Relaxed structures from a DFT study of interstitial B in HfO2 (P42/nmc)

They can include metastable forms and reference structures, such as a clean host or a free molecule. Learned potentials proposed many of the starting structures, and made any amorphous part.

A periodic cell (BHf20O40, charge +3), relaxed in r2SCAN:
61
Lattice="3.5764 7.1528 -5.2019 3.5764 7.1528 5.2019 7.1528 -3.5764 -5.2019" pbc="T T T"
O 9.806 2.652 -8.032
O 8.049 4.494 -7.588
Hf 6.227 4.434 -6.548
Hf 9.801 4.505 -6.462
O 6.261 6.161 -5.615
O 6.236 2.678 -5.429
O 9.863 2.681 -5.429
O 9.704 6.38 -5.44
O 13.639 10.016 -5.406
O 8.02 0.924 -4.984
O 8.078 4.435 -4.982
O 11.705 8.156 -5.015
O 4.412 4.424 -4.93
O 5.008 8.045 -4.696
O 7.515 8.046 -4.695
Hf 8.05 2.68 -4.001
Hf 7.958 -0.81 -3.929
Hf 4.562 2.604 -3.889
Hf 4.387 6.164 -3.886
Hf 8.141 6.17 -3.93
Hf 11.703 6.347 -3.925
B 6.261 8.046 -3.907
Hf 8.134 9.926 -3.886
Hf 11.626 9.834 -3.813
O 6.26 6.793 -3.117
O 6.261 9.299 -3.117
O 2.741 2.701 -2.958
O 6.215 -0.832 -2.885
O 9.882 6.199 -2.885
O 6.372 2.601 -2.8
O 9.728 2.762 -2.799
O 9.869 9.862 -2.831
O 8.23 0.667 -2.408
O 4.594 4.603 -2.374
O 7.869 4.698 -2.404
O 11.628 8.021 -2.386
O 7.929 11.49 -2.373
O 4.506 0.929 -2.251
O 8.148 8.043 -2.199
O 4.374 8.053 -2.2
Hf 6.395 0.846 -1.456
Hf 9.704 4.519 -1.459
Hf 2.686 0.894 -1.376
Hf 2.722 4.504 -1.347
Hf 9.876 8.009 -1.264
Hf 6.211 4.335 -1.154
Hf 6.262 8.047 -1.234
Hf 6.31 11.758 -1.153
O 2.688 2.778 -0.413
O 6.29 6.225 -0.36
O 6.227 9.868 -0.362
O 6.034 2.503 -0.205
O 9.971 6.136 -0.238
O 7.968 4.362 0.189
O 4.532 4.515 0.273
O 8.065 7.99 0.345
O 4.45 8.103 0.345
Hf 7.971 6.17 1.278
Hf 4.383 6.335 1.31
O 6.204 6.238 2.246
O 4.441 8.014 2.952

A periodic cell (BHf20O40, charge +1), relaxed in r2SCAN:
61
Lattice="3.5764 7.1528 -5.2019 3.5764 7.1528 5.2019 7.1528 -3.5764 -5.2019" pbc="T T T"
O 9.552 2.657 -8.003
O 7.907 4.538 -7.566
Hf 9.655 4.406 -6.523
Hf 6.135 4.465 -6.519
O 6.409 6.393 -5.569
O 6.211 2.672 -5.549
O 10.005 6.1 -5.457
O 13.511 9.864 -5.454
O 9.915 2.661 -5.442
O 8.028 4.477 -4.988
O 8.042 0.963 -4.948
O 4.537 4.49 -4.892
O 11.757 7.965 -4.915
O 8.741 8.065 -4.862
O 4.796 7.956 -4.659
B 6.121 7.407 -4.366
Hf 4.487 2.596 -3.988
Hf 8.142 6.316 -3.957
Hf 11.398 9.786 -3.954
Hf 7.971 -0.779 -3.909
Hf 7.998 2.754 -3.91
Hf 7.807 9.562 -3.895
Hf 4.118 6.141 -3.764
Hf 11.603 6.188 -3.838
O 6.131 6.48 -3.211
O 6.22 2.825 -2.953
O 2.725 2.732 -2.876
O 9.772 2.877 -2.896
O 9.683 9.886 -2.923
O 6.235 -0.914 -2.845
O 9.812 6.247 -2.838
O 6.106 9.761 -2.774
O 8.077 0.917 -2.395
O 7.922 4.645 -2.385
O 4.528 0.966 -2.321
O 4.389 4.663 -2.267
O 7.984 7.99 -2.304
O 11.524 7.995 -2.333
O 7.934 11.764 -2.296
O 4.317 7.826 -2.171
Hf 2.685 1.023 -1.454
Hf 9.678 4.46 -1.374
Hf 6.318 0.77 -1.306
Hf 6.178 4.372 -1.289
Hf 2.559 4.492 -1.313
Hf 6.121 8.016 -1.267
Hf 9.761 7.973 -1.287
Hf 6.214 11.59 -1.226
O 6.648 2.641 -0.484
O 6.335 6.192 -0.392
O 2.702 2.741 -0.268
O 10.035 6.168 -0.257
O 6.429 9.799 -0.281
O 4.62 4.312 0.327
O 8.134 4.464 0.267
O 8.18 7.945 0.292
O 4.733 7.989 0.438
Hf 4.417 6.121 1.269
Hf 7.975 6.186 1.308
O 6.2 6.354 2.273
O 4.426 8.211 3.03

A periodic cell (BHf20O40, charge -1), relaxed in r2SCAN:
61
Lattice="3.5764 7.1528 -5.2019 3.5764 7.1528 5.2019 7.1528 -3.5764 -5.2019" pbc="T T T"
O 9.915 2.52 -8.128
O 8.172 4.664 -7.418
Hf 6.388 4.571 -6.495
Hf 9.912 4.649 -6.41
O 13.045 9.79 -5.628
O 6.123 2.843 -5.459
O 9.846 2.783 -5.513
O 6.225 6.331 -5.453
O 9.618 6.45 -5.412
O 7.994 1.046 -4.989
O 11.69 7.876 -4.988
O 7.303 -2.756 -4.784
O 7.989 4.529 -4.832
O 4.348 4.669 -4.842
O 7.608 8.352 -4.848
Hf 8.09 -0.951 -4.147
Hf 4.454 2.801 -4.001
B 6.381 8.334 -3.972
Hf 11.789 9.718 -4.008
Hf 7.947 6.45 -3.938
Hf 8.102 2.753 -3.834
Hf 11.468 6.263 -3.752
Hf 4.724 6.527 -3.846
Hf 8.403 9.999 -3.781
O 6.414 9.623 -3.195
O 6.257 2.353 -2.992
O 9.926 2.549 -2.945
O 9.664 5.969 -2.866
O 6.397 -0.894 -2.846
O 10.116 9.987 -2.776
O 6.379 5.824 -2.709
O 8.245 0.716 -2.426
O 11.581 7.978 -2.41
O 8.336 8.093 -2.408
O 8.147 11.497 -2.293
O 4.529 0.689 -2.203
O 4.456 4.091 -2.204
O 4.537 7.936 -2.212
O 7.961 3.993 -2.135
Hf 6.463 0.888 -1.496
Hf 6.471 8.014 -1.463
Hf 2.708 0.98 -1.403
Hf 2.683 4.619 -1.354
Hf 9.736 4.496 -1.272
Hf 6.362 11.669 -1.296
Hf 6.235 4.476 -1.166
Hf 9.917 8.196 -1.12
O 2.194 2.797 -0.654
O 6.543 9.803 -0.542
O 6.145 6.347 -0.259
O 9.788 6.353 -0.292
O 6.24 2.535 -0.184
O 4.461 4.491 0.306
O 8.112 8.04 0.282
O 4.312 8.19 0.328
O 7.901 4.513 0.384
Hf 4.513 6.397 1.262
Hf 8.139 6.301 1.399
O 6.227 9.543 2.073
O 6.253 6.248 2.328
O 4.41 7.941 2.956

A periodic cell (BHf20O40, charge -3), relaxed in r2SCAN:
61
Lattice="3.5764 7.1528 -5.2019 3.5764 7.1528 5.2019 7.1528 -3.5764 -5.2019" pbc="T T T"
O 9.721 2.745 -8.09
O 7.96 4.443 -7.483
Hf 9.787 4.425 -6.609
Hf 6.173 4.586 -6.556
O 10.14 6.154 -5.621
O 9.905 2.631 -5.475
O 6.199 2.844 -5.451
O 6.3 6.341 -5.503
O 13.309 9.793 -5.505
O 4.446 4.574 -4.967
O 7.792 0.984 -4.888
O 8.14 4.494 -4.914
O 11.611 8.032 -4.881
O 7.598 -2.669 -4.798
O 8.48 7.906 -4.781
Hf 7.953 9.783 -3.988
Hf 8.179 -0.875 -3.888
Hf 7.919 2.743 -3.863
Hf 4.389 2.855 -3.919
Hf 11.552 6.229 -3.941
Hf 4.348 6.333 -3.87
Hf 11.519 9.854 -3.916
Hf 7.98 6.216 -3.813
O 6.286 -1.132 -2.977
O 9.816 6.024 -2.953
O 6.188 6.105 -2.96
O 2.619 2.562 -2.939
O 9.7 2.62 -2.899
O 6.128 2.687 -2.849
O 9.764 9.828 -2.814
O 6.269 9.828 -2.618
O 4.34 4.569 -2.398
O 4.559 0.58 -2.33
O 7.974 0.86 -2.328
O 7.957 4.402 -2.287
O 4.529 7.897 -2.258
O 8.009 7.944 -2.295
O 11.54 7.976 -2.317
O 7.967 11.718 -2.319
Hf 2.705 0.858 -1.5
Hf 2.585 4.373 -1.251
Hf 6.126 4.498 -1.313
Hf 6.172 11.634 -1.304
Hf 6.233 0.882 -1.224
Hf 9.763 4.511 -1.221
Hf 6.266 8.122 -1.198
Hf 9.786 8.198 -1.247
O 3.846 2.604 -0.865
O 6.523 6.267 -0.41
O 9.584 6.364 -0.407
O 6.44 2.702 -0.297
O 6.259 9.917 -0.191
B 2.603 2.536 -0.106
O 4.738 4.534 0.334
O 8.13 4.458 0.346
O 8.035 8.199 0.329
O 4.681 7.974 0.363
Hf 8.093 6.304 1.229
Hf 4.342 6.239 1.36
O 6.231 6.205 2.235
O 4.395 7.857 2.94

A periodic cell (BHf20O40, charge -2, atomic moments summing to 0.7 μB), relaxed in r2SCAN:
61
Lattice="3.5764 7.1528 -5.2019 3.5764 7.1528 5.2019 7.1528 -3.5764 -5.2019" pbc="T T T"
O 9.762 2.735 -8.093
O 7.965 4.419 -7.495
Hf 9.794 4.436 -6.606
Hf 6.197 4.554 -6.525
O 10.116 6.164 -5.623
O 9.916 2.638 -5.497
O 6.283 6.324 -5.49
O 13.309 9.815 -5.5
O 6.206 2.815 -5.435
O 7.831 0.963 -4.865
O 8.116 4.487 -4.921
O 4.44 4.563 -4.941
O 11.607 8.044 -4.878
O 8.468 7.895 -4.78
Hf 11.549 6.232 -3.955
Hf 7.909 2.728 -3.856
Hf 4.391 2.832 -3.919
Hf 4.381 6.344 -3.892
Hf 8.034 9.732 -3.939
Hf 11.554 9.87 -3.917
Hf 8.139 -0.885 -3.813
Hf 7.973 6.206 -3.811
O 6.253 -1.15 -2.991
O 2.623 2.552 -2.94
O 9.698 2.591 -2.91
O 9.809 6.064 -2.945
O 6.19 6.166 -2.922
O 6.132 2.674 -2.828
O 9.79 9.809 -2.806
O 6.309 9.919 -2.685
O 4.371 4.56 -2.38
O 4.553 0.612 -2.333
O 7.967 0.837 -2.304
O 7.95 4.411 -2.299
O 4.535 7.995 -2.303
O 8.016 7.985 -2.298
O 11.569 7.967 -2.308
O 8.011 11.753 -2.281
Hf 2.686 0.774 -1.559
Hf 2.607 4.409 -1.281
Hf 6.137 4.493 -1.293
Hf 6.192 11.644 -1.308
Hf 6.237 0.9 -1.215
Hf 9.76 4.52 -1.234
Hf 6.264 8.109 -1.216
Hf 9.808 8.175 -1.248
O 3.783 2.608 -0.837
O 6.458 6.269 -0.379
O 9.584 6.356 -0.404
O 6.392 2.705 -0.258
O 6.254 9.904 -0.22
B 2.595 2.484 -0.1
O 8.092 4.466 0.318
O 4.647 7.98 0.331
O 8.028 8.185 0.318
O 0.496 0.927 0.353
O 4.656 4.495 0.355
Hf 8.084 6.312 1.219
Hf 4.335 6.233 1.345
O 6.236 6.24 2.24
O 4.38 7.867 2.901

A periodic cell (BHf20O40, atomic moments summing to 0.7 μB), relaxed in r2SCAN:
61
Lattice="3.5764 7.1528 -5.2019 3.5764 7.1528 5.2019 7.1528 -3.5764 -5.2019" pbc="T T T"
O 9.901 2.563 -8.108
O 8.138 4.671 -7.407
Hf 6.358 4.558 -6.473
Hf 9.896 4.609 -6.43
O 13.115 9.827 -5.58
O 6.119 2.812 -5.459
O 9.838 2.763 -5.493
O 6.234 6.332 -5.463
O 9.632 6.423 -5.415
O 7.97 1.034 -4.987
O 11.694 7.901 -5.004
O 7.549 -2.726 -4.901
O 4.372 4.654 -4.857
O 7.983 4.513 -4.821
O 7.608 8.336 -4.814
Hf 8.034 -0.863 -4.125
Hf 4.467 2.79 -3.996
Hf 11.781 9.724 -4.003
Hf 7.958 6.403 -3.944
B 6.435 8.359 -3.937
Hf 8.104 2.743 -3.821
Hf 11.483 6.261 -3.783
Hf 4.71 6.49 -3.823
Hf 8.4 10.011 -3.783
O 6.386 9.627 -3.229
O 6.263 2.394 -2.953
O 6.374 -0.897 -2.857
O 9.925 2.548 -2.92
O 9.677 6.024 -2.862
O 10.101 9.941 -2.766
O 6.376 5.852 -2.726
O 8.232 0.723 -2.429
O 11.594 7.956 -2.405
O 8.251 8.088 -2.373
O 8.137 11.49 -2.299
O 4.518 0.705 -2.197
O 4.455 4.144 -2.23
O 4.516 7.922 -2.218
O 7.995 4.036 -2.142
Hf 6.448 0.882 -1.478
Hf 2.684 0.956 -1.444
Hf 6.413 8.015 -1.377
Hf 9.779 4.507 -1.28
Hf 2.681 4.591 -1.349
Hf 6.359 11.696 -1.281
Hf 6.244 4.452 -1.191
Hf 9.894 8.18 -1.166
O 2.222 2.757 -0.616
O 6.523 9.819 -0.54
O 6.164 6.309 -0.252
O 9.8 6.339 -0.277
O 6.234 2.539 -0.183
O 4.452 4.482 0.292
O 8.082 8.03 0.295
O 4.362 8.18 0.281
O 7.918 4.498 0.395
Hf 4.493 6.385 1.242
Hf 8.095 6.286 1.401
O 6.236 9.569 2.079
O 6.225 6.263 2.329
O 4.404 7.978 2.872

A periodic cell (BHf20O40, charge +2, atomic moments summing to 0.6 μB), relaxed in r2SCAN:
61
Lattice="3.5764 7.1528 -5.2019 3.5764 7.1528 5.2019 7.1528 -3.5764 -5.2019" pbc="T T T"
O 9.661 2.607 -7.994
O 8.077 4.615 -7.574
Hf 6.255 4.43 -6.553
Hf 9.798 4.475 -6.463
O 6.549 6.164 -5.659
O 6.115 2.71 -5.443
O 9.982 2.654 -5.442
O 9.742 6.328 -5.403
O 13.584 10.097 -5.287
O 7.973 1.069 -5.02
O 8.124 4.293 -5.021
O 4.487 4.619 -4.985
O 11.768 8.022 -5.015
O 5.021 7.964 -4.699
O 7.501 8.127 -4.698
Hf 8.046 -0.727 -4.107
Hf 4.462 2.735 -4.086
Hf 8.053 6.089 -4.107
Hf 11.625 9.835 -4.045
B 6.261 8.045 -3.907
Hf 8.051 2.681 -3.769
Hf 11.571 6.247 -3.727
Hf 4.304 6.255 -3.707
Hf 8.217 9.837 -3.707
O 6.342 6.805 -3.116
O 6.179 9.285 -3.114
O 2.768 2.596 -2.967
O 6.41 -0.909 -2.829
O 6.238 2.54 -2.798
O 9.863 2.825 -2.797
O 9.688 6.272 -2.828
O 10.013 9.909 -2.793
O 8.312 0.723 -2.526
O 7.788 4.639 -2.526
O 4.543 4.566 -2.412
O 11.598 7.901 -2.37
O 7.979 11.528 -2.412
O 4.576 0.686 -2.169
O 4.379 7.76 -2.155
O 8.143 8.333 -2.156
Hf 6.511 0.833 -1.442
Hf 2.684 0.893 -1.414
Hf 2.691 4.508 -1.35
Hf 9.588 4.53 -1.442
Hf 9.875 8.04 -1.26
Hf 6.201 4.221 -1.169
Hf 6.262 8.046 -1.197
Hf 6.321 11.873 -1.169
O 2.399 2.775 -0.455
O 6.052 6.155 -0.443
O 6.471 9.937 -0.444
O 9.933 6.187 -0.2
O 6.091 2.42 -0.087
O 4.458 4.319 0.217
O 7.906 4.494 0.186
O 7.962 7.963 0.355
O 4.56 8.13 0.356
Hf 4.484 6.203 1.114
Hf 8.103 6.269 1.474
O 6.176 6.347 2.235
O 4.37 8.258 3.034

A periodic cell (BHf20O40, charge -2, atomic moments summing to 0.7 μB), relaxed in r2SCAN:
61
Lattice="3.5764 7.1528 -5.2019 3.5764 7.1528 5.2019 7.1528 -3.5764 -5.2019" pbc="T T T"
O 9.891 2.52 -8.129
O 8.164 4.784 -7.353
Hf 6.381 4.587 -6.461
Hf 9.922 4.628 -6.422
O 13.078 9.761 -5.617
O 9.832 2.782 -5.516
O 6.203 6.366 -5.454
O 6.129 2.844 -5.439
O 9.65 6.42 -5.42
O 11.768 7.808 -5.082
O 7.997 1.059 -5.007
O 7.578 8.387 -4.889
O 7.284 -2.742 -4.751
O 7.961 4.55 -4.792
O 4.378 4.666 -4.84
Hf 8.102 -0.934 -4.158
Hf 4.428 2.785 -4.004
Hf 7.981 6.518 -3.955
B 6.375 8.364 -3.981
Hf 11.723 9.6 -4.043
Hf 4.726 6.538 -3.857
Hf 8.082 2.767 -3.835
Hf 11.356 6.284 -3.761
Hf 8.478 9.93 -3.765
O 6.429 9.649 -3.209
O 6.247 2.328 -3.004
O 9.912 2.543 -2.955
O 6.414 -0.886 -2.854
O 9.601 5.906 -2.824
O 6.389 5.851 -2.694
O 10.176 10.065 -2.711
O 8.25 0.716 -2.465
O 11.587 7.965 -2.421
O 8.314 8.135 -2.365
O 8.169 11.524 -2.305
O 4.532 0.696 -2.202
O 4.453 4.085 -2.207
O 4.543 7.933 -2.207
O 7.938 3.942 -2.104
Hf 6.472 0.872 -1.52
Hf 6.467 8.004 -1.458
Hf 2.694 0.994 -1.436
Hf 2.676 4.625 -1.364
Hf 6.368 11.657 -1.331
Hf 6.226 4.486 -1.158
Hf 9.711 4.475 -1.238
Hf 9.92 8.205 -1.109
O 2.169 2.804 -0.682
O 6.616 9.798 -0.571
O 9.789 6.356 -0.294
O 6.29 2.538 -0.219
O 6.169 6.346 -0.238
O 4.492 4.472 0.31
O 8.128 8.03 0.296
O 4.307 8.173 0.341
O 7.914 4.493 0.408
Hf 4.512 6.372 1.28
Hf 8.139 6.278 1.413
O 6.189 9.544 2.037
O 6.248 6.287 2.33
O 4.38 7.927 2.981

A periodic cell (BHf20O40, charge -3), relaxed in r2SCAN:
61
Lattice="3.5764 7.1528 -5.2019 3.5764 7.1528 5.2019 7.1528 -3.5764 -5.2019" pbc="T T T"
O 9.852 2.568 -8.146
O 7.992 4.101 -7.201
Hf 6.088 4.421 -6.559
Hf 9.771 4.436 -6.354
O 9.87 2.528 -5.469
O 9.892 6.281 -5.471
O 6.391 2.713 -5.352
O 6.707 5.971 -5.366
O 8.115 0.684 -4.968
O 4.402 4.435 -4.957
O 8.128 7.977 -4.911
O 11.482 8.118 -4.876
O 8.511 4.37 -4.55
Hf 8.155 2.475 -3.966
Hf 11.678 6.234 -4.041
Hf 7.984 9.855 -4.035
Hf 7.87 -1.125 -3.851
Hf 8.097 6.197 -3.75
Hf 4.517 6.257 -3.796
Hf 11.557 9.919 -3.798
Hf 4.653 2.808 -3.727
O 2.728 3.098 -3.172
O 6.22 9.584 -3.119
O 6.074 -1.008 -2.801
O 6.468 2.795 -2.795
O 9.863 2.783 -2.812
O 6.261 6.331 -2.803
O 9.987 6.316 -2.82
O 9.667 9.853 -2.811
O 8.059 0.871 -2.354
O 4.516 1.02 -2.402
O 4.601 4.504 -2.26
O 4.373 8.009 -2.273
O 8.074 7.963 -2.304
O 11.561 8.222 -2.283
O 7.861 11.599 -2.328
O 8.09 4.851 -2.017
Hf 2.67 4.418 -1.44
Hf 10.05 4.579 -1.423
Hf 6.242 8.163 -1.418
Hf 9.824 8.093 -1.303
Hf 6.29 0.925 -1.213
Hf 6.16 11.891 -1.17
Hf 2.762 0.668 -1.147
Hf 6.342 4.583 -1.105
O 3.148 2.688 -0.586
O 5.891 9.942 -0.554
O 6.201 2.7 -0.254
O 9.213 2.906 -0.335
O 9.543 6.377 -0.215
O 6.253 6.475 -0.196
B 0.925 0.825 0.086
O 4.34 8.008 0.222
O 7.91 8.35 0.241
O 4.661 4.568 0.375
O 7.612 4.617 0.665
Hf 7.988 6.511 1.224
Hf 4.519 6.328 1.341
O 6.293 6.175 2.472
O 4.744 8.22 2.607
O 4.454 6.766 4.49

A periodic cell (BHf20O40, charge +3), relaxed in r2SCAN:
61
Lattice="3.5764 7.1528 -5.2019 3.5764 7.1528 5.2019 7.1528 -3.5764 -5.2019" pbc="T T T"
O 9.794 2.654 -8.026
O 8.048 4.507 -7.568
Hf 6.217 4.444 -6.548
Hf 9.805 4.514 -6.448
O 6.265 6.168 -5.604
O 6.225 2.688 -5.427
O 9.87 2.686 -5.431
O 9.694 6.394 -5.425
O 13.624 10.032 -5.396
O 8.018 0.938 -4.968
O 8.082 4.438 -4.971
O 11.715 8.148 -4.99
O 4.418 4.445 -4.929
O 5.006 8.05 -4.686
O 7.514 8.052 -4.685
Hf 8.049 2.691 -3.977
Hf 7.958 -0.797 -3.925
Hf 4.546 2.622 -3.915
Hf 4.377 6.174 -3.867
Hf 8.139 6.172 -3.925
Hf 11.693 6.344 -3.881
B 6.259 8.049 -3.897
Hf 8.136 9.931 -3.87
Hf 11.619 9.846 -3.817
O 6.26 6.795 -3.109
O 6.258 9.303 -3.107
O 6.229 -0.84 -2.864
O 2.753 2.717 -2.941
O 9.868 6.207 -2.868
O 6.348 2.591 -2.805
O 9.743 2.779 -2.802
O 9.871 9.871 -2.824
O 8.235 0.682 -2.393
O 4.597 4.615 -2.369
O 7.857 4.681 -2.4
O 11.621 8.017 -2.365
O 7.918 11.482 -2.368
O 4.498 0.873 -2.25
O 4.376 8.046 -2.193
O 8.143 8.047 -2.191
Hf 6.394 0.849 -1.455
Hf 9.701 4.528 -1.457
Hf 2.683 0.898 -1.362
Hf 2.719 4.506 -1.344
Hf 9.868 8.012 -1.245
Hf 6.261 8.053 -1.229
Hf 6.207 4.344 -1.135
Hf 6.309 11.767 -1.136
O 2.685 2.782 -0.397
O 6.227 6.239 -0.343
O 6.269 9.869 -0.346
O 6.049 2.502 -0.196
O 9.98 6.137 -0.224
O 7.951 4.389 0.213
O 4.522 4.506 0.275
O 8.072 7.982 0.349
O 4.431 8.127 0.35
Hf 7.981 6.19 1.329
Hf 4.393 6.334 1.282
O 6.185 6.227 2.261
O 4.445 8.065 2.958

A periodic cell (BHf20O40, charge +3), relaxed in HSE06:
61
Lattice="3.5764 7.1528 -5.2019 3.5764 7.1528 5.2019 7.1528 -3.5764 -5.2019" pbc="T T T"
O 9.805 2.648 -8.015
O 8.052 4.494 -7.602
Hf 6.227 4.439 -6.545
Hf 9.808 4.503 -6.468
O 6.261 6.159 -5.592
O 6.236 2.682 -5.413
O 9.863 2.678 -5.414
O 9.719 6.382 -5.426
O 13.629 10.024 -5.391
O 8.016 0.925 -5.001
O 8.083 4.435 -5
O 11.704 8.159 -5.028
O 4.413 4.425 -4.947
O 5.011 8.044 -4.696
O 7.511 8.047 -4.695
Hf 8.05 2.68 -4.008
Hf 7.956 -0.811 -3.931
Hf 4.562 2.609 -3.886
Hf 4.388 6.164 -3.883
Hf 8.142 6.172 -3.931
Hf 11.698 6.347 -3.925
B 6.261 8.046 -3.907
Hf 8.134 9.927 -3.882
Hf 11.627 9.835 -3.805
O 6.261 6.797 -3.117
O 6.26 9.296 -3.118
O 6.215 -0.833 -2.868
O 2.736 2.704 -2.942
O 9.882 6.2 -2.868
O 6.374 2.603 -2.787
O 9.726 2.761 -2.786
O 9.871 9.868 -2.813
O 8.239 0.677 -2.423
O 4.597 4.588 -2.388
O 7.86 4.688 -2.42
O 11.624 8.022 -2.4
O 7.926 11.504 -2.388
O 4.51 0.931 -2.26
O 8.148 8.044 -2.22
O 4.373 8.052 -2.222
Hf 6.41 0.845 -1.463
Hf 9.69 4.519 -1.464
Hf 2.685 0.893 -1.375
Hf 2.72 4.498 -1.344
Hf 9.868 8.01 -1.269
Hf 6.262 8.047 -1.237
Hf 6.211 4.322 -1.15
Hf 6.311 11.771 -1.149
O 2.688 2.779 -0.391
O 6.293 6.222 -0.35
O 6.224 9.872 -0.352
O 6.044 2.493 -0.19
O 9.955 6.133 -0.223
O 7.968 4.359 0.176
O 4.532 4.514 0.256
O 8.068 7.994 0.329
O 4.448 8.099 0.329
Hf 7.976 6.17 1.277
Hf 4.385 6.33 1.313
O 6.209 6.235 2.262
O 4.437 8.012 2.941

A periodic cell (BHf20O40, charge +2, net moment 1 μB), relaxed in HSE06:
61
Lattice="3.5764 7.1528 -5.2019 3.5764 7.1528 5.2019 7.1528 -3.5764 -5.2019" pbc="T T T"
O 9.663 2.606 -7.982
O 8.08 4.606 -7.586
Hf 6.252 4.434 -6.553
Hf 9.803 4.476 -6.466
O 6.545 6.163 -5.646
O 6.124 2.712 -5.43
O 9.974 2.65 -5.429
O 9.751 6.332 -5.387
O 13.572 10.102 -5.275
O 7.973 1.067 -5.034
O 8.124 4.296 -5.034
O 4.486 4.623 -5.005
O 11.77 8.023 -5.022
O 5.024 7.964 -4.699
O 7.498 8.128 -4.699
Hf 8.044 -0.729 -4.107
Hf 4.46 2.742 -4.088
Hf 8.054 6.092 -4.106
Hf 11.626 9.835 -4.034
B 6.261 8.046 -3.907
Hf 8.05 2.681 -3.779
Hf 11.565 6.246 -3.724
Hf 4.305 6.253 -3.705
Hf 8.216 9.839 -3.705
O 6.342 6.809 -3.115
O 6.179 9.282 -3.115
O 2.765 2.599 -2.952
O 6.413 -0.908 -2.808
O 6.238 2.538 -2.791
O 9.861 2.827 -2.791
O 9.685 6.272 -2.808
O 10.011 9.909 -2.781
O 8.318 0.735 -2.539
O 7.782 4.628 -2.539
O 4.548 4.556 -2.427
O 11.594 7.909 -2.382
O 7.974 11.537 -2.427
O 4.579 0.691 -2.175
O 4.379 7.763 -2.167
O 8.144 8.329 -2.168
Hf 6.523 0.834 -1.444
Hf 2.684 0.893 -1.412
Hf 2.693 4.505 -1.351
Hf 9.576 4.53 -1.443
Hf 9.871 8.038 -1.262
Hf 6.202 4.21 -1.168
Hf 6.261 8.047 -1.199
Hf 6.32 11.883 -1.168
O 2.402 2.776 -0.443
O 6.058 6.152 -0.436
O 6.464 9.94 -0.436
O 9.924 6.183 -0.184
O 6.102 2.414 -0.074
O 4.459 4.317 0.196
O 7.904 4.493 0.179
O 7.966 7.966 0.34
O 4.556 8.127 0.342
Hf 4.487 6.196 1.114
Hf 8.11 6.271 1.477
O 6.181 6.343 2.251
O 4.367 8.251 3.028

A periodic cell (BHf20O40, charge +1), relaxed in HSE06:
61
Lattice="3.5764 7.1528 -5.2019 3.5764 7.1528 5.2019 7.1528 -3.5764 -5.2019" pbc="T T T"
O 9.556 2.657 -7.986
O 7.911 4.537 -7.583
Hf 9.655 4.412 -6.525
Hf 6.138 4.466 -6.52
O 6.214 2.673 -5.532
O 6.417 6.401 -5.547
O 9.914 2.662 -5.429
O 10 6.102 -5.443
O 13.498 9.867 -5.441
O 8.042 0.962 -4.966
O 8.022 4.477 -5.002
O 4.532 4.494 -4.911
O 11.749 7.966 -4.934
O 8.736 8.07 -4.862
O 4.809 7.952 -4.671
B 6.127 7.407 -4.363
Hf 4.487 2.601 -3.99
Hf 8.144 6.319 -3.951
Hf 11.402 9.788 -3.952
Hf 7.978 -0.78 -3.909
Hf 8 2.753 -3.91
Hf 7.802 9.558 -3.887
Hf 4.118 6.146 -3.763
Hf 11.6 6.193 -3.839
O 6.131 6.483 -3.201
O 2.725 2.733 -2.867
O 6.222 2.816 -2.943
O 9.773 2.866 -2.882
O 9.686 9.881 -2.905
O 6.238 -0.915 -2.834
O 9.812 6.246 -2.82
O 6.109 9.766 -2.753
O 8.082 0.923 -2.416
O 7.919 4.639 -2.401
O 11.53 7.991 -2.351
O 4.524 0.961 -2.335
O 4.39 4.652 -2.281
O 7.99 7.986 -2.305
O 7.939 11.756 -2.312
O 4.317 7.836 -2.188
Hf 2.682 1.021 -1.461
Hf 9.671 4.461 -1.379
Hf 6.322 0.773 -1.314
Hf 6.176 4.368 -1.29
Hf 2.561 4.488 -1.312
Hf 6.121 8.017 -1.266
Hf 9.77 7.976 -1.287
Hf 6.22 11.593 -1.228
O 6.645 2.644 -0.48
O 6.331 6.189 -0.375
O 2.692 2.737 -0.255
O 6.42 9.8 -0.269
O 10.034 6.166 -0.244
O 4.612 4.308 0.315
O 8.129 4.469 0.255
O 8.176 7.949 0.279
O 4.726 7.988 0.426
Hf 4.421 6.117 1.267
Hf 7.978 6.19 1.306
O 6.203 6.357 2.292
O 4.425 8.203 3.016

A periodic cell (BHf20O40, net moment 1 μB), relaxed in HSE06:
61
Lattice="3.5764 7.1528 -5.2019 3.5764 7.1528 5.2019 7.1528 -3.5764 -5.2019" pbc="T T T"
O 9.899 2.576 -8.094
O 8.132 4.663 -7.425
Hf 6.354 4.554 -6.472
Hf 9.889 4.605 -6.432
O 13.117 9.829 -5.57
O 9.846 2.76 -5.475
O 6.241 6.331 -5.457
O 6.127 2.806 -5.444
O 9.63 6.424 -5.405
O 7.98 1.032 -4.998
O 11.694 7.902 -5.018
O 7.557 -2.734 -4.914
O 4.38 4.658 -4.873
O 7.987 4.513 -4.837
O 7.604 8.338 -4.823
Hf 8.036 -0.873 -4.123
Hf 4.463 2.797 -3.997
Hf 11.774 9.723 -3.996
Hf 7.957 6.407 -3.945
B 6.432 8.353 -3.936
Hf 8.106 2.74 -3.821
Hf 11.478 6.261 -3.786
Hf 4.714 6.488 -3.825
Hf 8.401 10.005 -3.777
O 6.391 9.616 -3.213
O 6.26 2.404 -2.942
O 9.927 2.556 -2.904
O 9.678 6.036 -2.851
O 6.374 -0.902 -2.842
O 6.378 5.86 -2.717
O 10.094 9.937 -2.746
O 8.236 0.727 -2.446
O 11.595 7.958 -2.413
O 8.249 8.087 -2.384
O 8.131 11.492 -2.308
O 4.518 0.71 -2.206
O 7.991 4.04 -2.152
O 4.454 4.152 -2.242
O 4.515 7.933 -2.227
Hf 6.457 0.876 -1.486
Hf 2.679 0.954 -1.449
Hf 6.412 8.016 -1.374
Hf 9.775 4.51 -1.288
Hf 2.683 4.591 -1.345
Hf 6.355 11.702 -1.278
Hf 6.241 4.447 -1.187
Hf 9.891 8.173 -1.161
O 2.225 2.754 -0.609
O 6.519 9.822 -0.529
O 9.798 6.335 -0.259
O 6.241 2.531 -0.171
O 6.167 6.31 -0.241
O 4.448 4.475 0.281
O 8.079 8.031 0.282
O 4.374 8.181 0.262
O 7.917 4.496 0.38
Hf 4.492 6.385 1.241
Hf 8.094 6.284 1.402
O 6.232 9.573 2.089
O 6.223 6.26 2.341
O 4.401 7.987 2.854
